Relaxed structures: Hf5Se7Te3

One point defect at a time was put into Hf5Se7Te3: Te vacancy (site 1 of 3); Te interstitial. The perfect cell has 30 atoms. Its lattice was held, and the atoms relaxed.

Hf5Se7Te3 (Cm), relaxed in r2SCAN+D3(BJ):
{"group": "Cm", "cell": {"a": 33.086, "b": 3.819, "c": 6.478, "beta": 90.39}, "sites": [["Hf", "2a", 0.1045, 0.5, 0.0061], ["Hf", "2a", 0.2019, 0, 0.0095], ["Hf", "2a", 0.2994, 0.5, 0.0086], ["Hf", "2a", 0.3966, 0, 0.0008], ["Hf", "2a", 0.4977, 0.5, 0.9939], ["Se", "2a", 0.1359, 0, 0.2446], ["Se", "2a", 0.1698, 0.5, 0.769], ["Se", "2a", 0.2343, 0.5, 0.2498], ["Se", "2a", 0.2668, 0, 0.7693], ["Se", "2a", 0.3327, 0, 0.2461], ["Se", "2a", 0.3634, 0.5, 0.7629], ["Se", "2a", 0.4316, 0.5, 0.2285], ["Te", "2a", 0.0338, 0.5, 0.265], ["Te", "2a", 0.0684, 0, 0.7307], ["Te", "2a", 0.463, 0, 0.7153]]}

Hf5Se7Te3 (Cm), relaxed in rVV10:
{"group": "Cm", "cell": {"a": 33.48, "b": 3.851, "c": 6.462, "beta": 90.32}, "sites": [["Hf", "2a", 0.1051, 0.5, 0.0058], ["Hf", "2a", 0.2021, 0, 0.0094], ["Hf", "2a", 0.2993, 0.5, 0.0082], ["Hf", "2a", 0.3962, 0, 0.0017], ["Hf", "2a", 0.4974, 0.5, 0.9942], ["Se", "2a", 0.1362, 0, 0.251], ["Se", "2a", 0.1701, 0.5, 0.7622], ["Se", "2a", 0.2344, 0.5, 0.2559], ["Se", "2a", 0.2668, 0, 0.7625], ["Se", "2a", 0.3325, 0, 0.2527], ["Se", "2a", 0.3633, 0.5, 0.7566], ["Se", "2a", 0.4315, 0.5, 0.2344], ["Te", "2a", 0.034, 0.5, 0.2688], ["Te", "2a", 0.0684, 0, 0.7268], ["Te", "2a", 0.4628, 0, 0.7098]]}

Hf5Se7Te3 (started in Cm), relaxed in r2SCAN+rVV10:
30
Lattice="0.0221 -3.8209 6.4783 -0.0221 -3.8209 -6.4783 16.5446 1.9105 0.0583" pbc="T T T"
Se 2.245 -3.821 -4.99
Se 12.031 -1.91 -4.849
Te 1.216 -5.731 -1.841
Te 1.216 -1.91 -1.841
Te 14.274 -1.91 -1.695
Se 7.713 -5.731 -1.468
Se 4.515 -3.821 -1.522
Se 10.92 -3.821 -1.458
Se 7.713 -1.91 -1.468
Se 10.92 0 -1.458
Hf 3.419 -5.731 0.016
Hf 0.072 -3.821 -0.041
Hf 3.419 -1.911 0.016
Hf 9.866 -5.732 0.097
Hf 6.638 -3.821 0.078
Hf 13.091 -3.821 0.088
Hf 9.866 -1.911 0.097
Hf 6.638 0 0.078
Hf 13.091 0 0.088
Se 2.267 -3.821 1.488
Se 5.541 -5.731 1.614
Se 5.541 -1.91 1.614
Se 12.053 -1.91 1.629
Se 8.795 -3.821 1.65
Se 8.795 0 1.65
Te 15.433 -3.821 1.773
Te 15.433 0 1.773
Te 14.296 -1.91 4.783
Se 4.537 -3.821 4.956
Hf 0.094 -3.821 6.438

A neutral Te vacancy (site 1 of 3) in Hf5Se7Te3 (Cm), 30-atom cell, relaxed in r2SCAN+D3(BJ):
29
Lattice="0.0217 -3.8189 6.4781 -0.0217 -3.8189 -6.4781 16.5431 1.9094 0.0572" pbc="T T T"
Se 2.238 -3.831 -5.021
Se 12.052 -1.965 -4.838
Te 1.338 -5.727 -2.064
Te 1.221 -1.909 -1.852
Se 4.553 -3.822 -1.551
Te 14.32 -1.861 -1.573
Se 10.766 -0.002 -1.511
Se 7.7 -5.726 -1.431
Se 10.89 -3.819 -1.4
Se 7.697 -1.912 -1.439
Hf 0.272 -7.448 -0.204
Hf 0.273 -4.006 -0.202
Hf 12.779 -0.002 -0.06
Hf 3.522 -5.73 0.005
Hf 3.451 -1.904 -0.023
Hf 6.599 -3.812 0.121
Hf 13.052 -3.822 0.124
Hf 6.631 -0.006 0.128
Hf 9.759 -5.686 0.174
Hf 9.764 -1.954 0.174
Se 2.258 -3.803 1.454
Se 12.071 -1.858 1.64
Se 5.511 -5.727 1.683
Te 15.502 -3.818 1.706
Se 5.51 -1.91 1.652
Se 8.77 0 1.719
Se 8.766 -3.821 1.755
Se 4.575 -3.81 4.935
Te 14.342 -1.961 4.905

A neutral Te vacancy (site 1 of 3) in Hf5Se7Te3 (Cm), 30-atom cell, relaxed in rVV10:
29
Lattice="0.0178 -3.8507 6.4621 -0.0178 -3.8507 -6.4621 16.7398 1.9254 0.0465" pbc="T T T"
Se 2.272 -3.863 -4.973
Se 12.196 -1.98 -4.792
Se 8.855 -3.851 -4.71
Te 1.347 -5.775 -2.071
Te 1.246 -1.925 -1.89
Se 4.607 -3.855 -1.589
Te 14.489 -1.879 -1.602
Se 10.892 -0.002 -1.554
Se 7.792 -5.774 -1.478
Se 11.008 -3.851 -1.451
Se 7.787 -1.927 -1.486
Hf 0.275 -7.535 -0.198
Hf 0.278 -4.014 -0.197
Hf 12.923 -0.001 -0.069
Hf 3.59 -5.779 0.01
Hf 3.516 -1.919 -0.017
Hf 13.17 -3.855 0.11
Hf 6.686 -3.842 0.115
Hf 6.72 -0.008 0.123
Hf 9.864 -5.735 0.167
Hf 9.872 -1.97 0.167
Se 2.288 -3.835 1.487
Se 5.586 -5.775 1.72
Te 15.679 -3.85 1.703
Se 5.584 -1.927 1.69
Se 12.21 -1.875 1.669
Se 8.871 -3.853 1.786
Se 4.626 -3.841 4.881
Te 14.506 -1.973 4.857

A neutral Te vacancy (site 1 of 3) in Hf5Se7Te3 (Cm), 30-atom cell, relaxed in r2SCAN+rVV10:
29
Lattice="0.0221 -3.8209 6.4783 -0.0221 -3.8209 -6.4783 16.5446 1.9105 0.0583" pbc="T T T"
Se 2.242 -3.833 -5.019
Se 12.05 -1.964 -4.833
Te 1.331 -5.731 -2.06
Te 1.221 -1.911 -1.853
Se 4.552 -3.825 -1.555
Te 14.321 -1.861 -1.569
Se 10.772 -0.002 -1.51
Se 7.701 -5.729 -1.436
Se 10.893 -3.82 -1.402
Se 7.7 -1.913 -1.443
Hf 0.272 -7.457 -0.198
Hf 0.273 -4.005 -0.196
Hf 12.783 0 -0.054
Hf 3.52 -5.734 0.004
Hf 3.453 -1.905 -0.024
Hf 6.599 -3.815 0.117
Hf 13.052 -3.824 0.127
Hf 6.631 -0.006 0.124
Hf 9.76 -5.689 0.172
Hf 9.765 -1.955 0.173
Se 2.262 -3.805 1.457
Se 12.069 -1.86 1.644
Se 5.512 -5.73 1.682
Te 15.503 -3.821 1.71
Se 5.513 -1.912 1.652
Se 8.769 0.001 1.718
Se 8.766 -3.822 1.754
Se 4.574 -3.812 4.932
Te 14.344 -1.961 4.908

A neutral Te interstitial in Hf5Se7Te3 (Cm), 30-atom cell, relaxed in r2SCAN+D3(BJ):
31
Lattice="0.0217 -3.8189 6.4781 -0.0217 -3.8189 -6.4781 16.5431 1.9094 0.0572" pbc="T T T"
Hf 0.096 -3.83 -6.247
Se 2.317 -3.809 -4.797
Se 11.97 -1.974 -4.668
Te 8.859 -2.521 -2.22
Se 6.574 -1.491 -2.136
Te 1.099 -5.724 -1.631
Te 1.142 -1.915 -1.629
Se 4.296 -3.819 -1.54
Te 14.328 -1.962 -1.434
Se 11.252 -3.986 -1.349
Se 11.17 -0.036 -1.346
Hf 6.749 -3.607 -0.445
Hf 6.484 0.164 -0.076
Hf 9.94 -5.833 0.064
Hf 3.368 -5.663 0.138
Hf 3.396 -1.889 0.128
Hf 0.106 -3.824 0.213
Hf 10.152 -2.027 0.239
Hf 13.201 -0.03 0.333
Hf 13.237 -3.898 0.387
Se 5.63 -5.521 1.34
Se 8.7 -0.187 1.332
Se 5.691 -1.921 1.423
Se 8.731 -3.856 1.45
Se 2.31 -3.763 1.687
Se 12.155 -1.979 1.872
Te 15.469 -0.008 2.044
Te 15.514 -3.84 2.065
Se 7.86 -1.996 4.857
Se 4.217 -3.717 4.981
Te 14.386 -1.956 5.033

A neutral Te interstitial in Hf5Se7Te3 (Cm), 30-atom cell, relaxed in rVV10:
31
Lattice="0.0178 -3.8507 6.4621 -0.0178 -3.8507 -6.4621 16.7398 1.9254 0.0465" pbc="T T T"
Hf 0.103 -3.863 -6.241
Se 2.344 -3.833 -4.747
Se 12.113 -2.001 -4.631
Te 8.976 -2.532 -2.241
Se 6.644 -1.491 -2.139
Te 1.12 -5.77 -1.674
Te 1.172 -1.931 -1.664
Se 4.35 -3.842 -1.569
Te 14.497 -1.986 -1.479
Se 11.398 -4.033 -1.398
Se 11.302 -0.043 -1.402
Hf 6.832 -3.624 -0.436
Hf 6.55 0.186 -0.055
Hf 10.067 -5.898 0.041
Hf 3.402 -5.703 0.139
Hf 3.441 -1.896 0.141
Hf 0.114 -3.854 0.202
Hf 10.283 -2.071 0.254
Hf 13.347 -0.04 0.31
Hf 13.393 -3.938 0.378
Se 8.805 -0.204 1.338
Se 5.679 -5.552 1.375
Se 8.842 -3.899 1.484
Se 5.751 -1.929 1.476
Se 2.33 -3.789 1.72
Se 12.309 -2.002 1.908
Te 15.645 -0.008 2.04
Te 15.699 -3.873 2.068
Se 7.937 -2.006 4.81
Se 4.256 -3.739 4.931
Te 14.558 -1.977 4.974

A neutral Te interstitial in Hf5Se7Te3 (Cm), 30-atom cell, relaxed in r2SCAN+rVV10:
31
Lattice="0.0221 -3.8209 6.4783 -0.0221 -3.8209 -6.4783 16.5446 1.9105 0.0583" pbc="T T T"
Hf 0.095 -3.832 -6.249
Se 2.317 -3.812 -4.796
Se 11.971 -1.975 -4.665
Te 8.861 -2.52 -2.219
Se 6.573 -1.491 -2.136
Te 1.099 -5.727 -1.634
Te 1.141 -1.916 -1.631
Se 4.297 -3.821 -1.541
Te 14.328 -1.964 -1.434
Se 11.253 -3.988 -1.348
Se 11.171 -0.037 -1.346
Hf 6.75 -3.608 -0.444
Hf 6.484 0.164 -0.075
Hf 9.941 -5.837 0.065
Hf 3.368 -5.666 0.138
Hf 3.396 -1.89 0.127
Hf 0.106 -3.826 0.212
Hf 10.153 -2.029 0.241
Hf 13.203 -0.031 0.334
Hf 13.239 -3.901 0.389
Se 5.631 -5.524 1.341
Se 8.701 -0.187 1.334
Se 5.691 -1.922 1.425
Se 8.732 -3.859 1.453
Se 2.31 -3.764 1.687
Se 12.157 -1.98 1.875
Te 15.472 -0.008 2.045
Te 15.517 -3.842 2.067
Se 7.862 -1.997 4.857
Se 4.218 -3.718 4.98
Te 14.387 -1.957 5.033
